Relaxed structures: W4Mo

One point defect at a time was put into W4Mo: W-on-Mo antisite; W vacancy. The perfect cell has 25 atoms. Its lattice was held, and the atoms relaxed.

A neutral W-on-Mo antisite in W4Mo (I4/m), 25-atom cell, relaxed in r2SCAN:
{"group": "I4/m", "cell": {"a": 7.078, "c": 15.824}, "sites": [["Mo", "4e", 0, 0, 0.1999], ["Mo", "4e", 0, 0, 0.4], ["W", "2a", 0, 0, 0], ["W", "8h", 0.1, 0.7002, 0.5], ["W", "16i", 0.0998, 0.7003, 0.2999], ["W", "16i", 0.0998, 0.6999, 0.1001]]}

A neutral W-on-Mo antisite in W4Mo (I4/m), 25-atom cell, relaxed in PBEsol:
{"group": "I4/m", "cell": {"a": 7.043, "c": 15.741}, "sites": [["Mo", "4e", 0, 0, 0.2], ["Mo", "4e", 0, 0, 0.4], ["W", "2a", 0, 0, 0], ["W", "8h", 0.1, 0.7003, 0.5], ["W", "16i", 0.0998, 0.7003, 0.2999], ["W", "16i", 0.0999, 0.6999, 0.1001]]}

A neutral W vacancy in W4Mo (I4/m), 25-atom cell, relaxed in r2SCAN:
24
Lattice="0 7.0775 0 7.0775 0 0 3.5388 -3.5388 -7.912" pbc="T T T"
W 4.257 -1.414 -6.338
Mo 7.083 -0.014 -6.335
W 2.835 1.418 -6.324
W 5.657 2.854 -6.338
W 8.478 4.239 -6.34
W 6.373 -2.122 -4.754
W 2.13 -0.714 -4.761
W 4.964 0.712 -4.76
W 7.775 2.113 -4.761
Mo 3.532 3.546 -4.761
Mo 7.07 0.007 -3.151
W 2.834 1.416 -3.158
W 5.668 2.825 -3.151
W 1.425 4.251 -3.152
W 4.236 5.651 -3.151
W 2.118 -0.685 -1.574
W 4.939 0.7 -1.572
W 0.718 2.125 -1.574
Mo 3.544 3.524 -1.577
W 6.374 4.956 -1.588
Mo 0.02 0.008 0
W 5.639 2.824 0
W 1.43 4.224 0
W 4.233 5.681 0

A neutral W vacancy in W4Mo (I4/m), 25-atom cell, relaxed in PBEsol:
24
Lattice="0 7.0433 0 7.0433 0 0 3.5217 -3.5217 -7.8707" pbc="T T T"
W 4.239 -1.408 -6.307
Mo 7.049 -0.016 -6.304
W 2.821 1.411 -6.294
W 5.629 2.842 -6.307
W 8.435 4.219 -6.309
W 6.342 -2.111 -4.728
W 2.119 -0.71 -4.736
W 4.94 0.71 -4.736
W 7.738 2.102 -4.737
Mo 3.514 3.528 -4.737
Mo 7.036 0.007 -3.134
W 2.82 1.41 -3.143
W 5.641 2.811 -3.134
W 1.419 4.232 -3.135
W 4.216 5.624 -3.134
W 2.108 -0.68 -1.564
W 4.913 0.697 -1.562
W 0.717 2.113 -1.563
Mo 3.527 3.505 -1.567
W 6.343 4.932 -1.577
Mo 0.016 0.008 0
W 5.614 2.809 0
W 1.424 4.206 0
W 4.212 5.65 0
